Computed properties of Y2InAlN4 (C2/m)

Y2InAlN4 was derived from Y2ScAlN4 (C2/m; itself made from ScN by substitution) by replacing Sc by In.

Method
The geometry is from r2SCAN (VASP, 520 eV cutoff) under symmetry constraints. Single-point runs followed with the hybrid HSE06 (VASP). Values from PBEsol (VASP) follow a separate relaxation.

Computing times, on virtual CPUs of a shared Intel Xeon server
Method | k-points | One run
r2SCAN (VASP) | 8×8×5 | 4.4 min on 2 CPUs
PBEsol (VASP) | 8×8×5 | 3.1 min on 1 CPU
revTPSS (VASP) | 8×8×5 | 5.4 min on 2 CPUs
mTASK (VASP) | 8×8×5 | 25 min on 2 CPUs
PBE0 (VASP) | 5×5×3 | 14 min on 16 CPUs
HSE06 (VASP) | 5×5×3 | 13 min on 16 CPUs
One run is the wall time to compute the 8-atom cell from scratch, at fixed geometry with those k-points, plus any analysis of its bands, orbitals and charges, which differs between methods.

Structure
The crystal is monoclinic (C2/m). Its primitive cell in POSCAR format:
Y2InAlN4
1.0
5.3426 -1.6628 -0.0542
5.3426 1.6628 -0.0542
-1.0289 0 5.6524
N Al In Y
4 1 1 2
Direct
0.1128 0.1128 0.3857
0.619 0.619 0.8524
0.381 0.381 0.1476
0.8872 0.8872 0.6143
0.5 0.5 0.5
0 0 0
0.2523 0.2523 0.7481
0.7477 0.7477 0.2519

Properties
Property | r2SCAN | HSE06 | PBEsol
Band gap (eV) | 2.00 | 2.63 | 1.50
Formation energy (eV/atom) | −1.209 | n/a | −1.118
Volume per atom (Å³) | 12.53 | n/a | 12.34
Mean static permittivity | n/a | n/a | 44.1
Bulk modulus (GPa) | 184 | n/a | 182
Harmonic-mean hole mass (m_e) | 0.72 | n/a | 0.70

In r2SCAN the gap is indirect; the valence edge is mainly N p; the conduction edge is mainly Y d. PBE0 typically makes a semiconductor's gap 0.5 eV too wide. The hybrid PBE0 in the program VASP disagrees on the band gap, giving 3.36 eV.

Stability
At 0 K, PBEsol finds no imaginary vibration at the zone centre.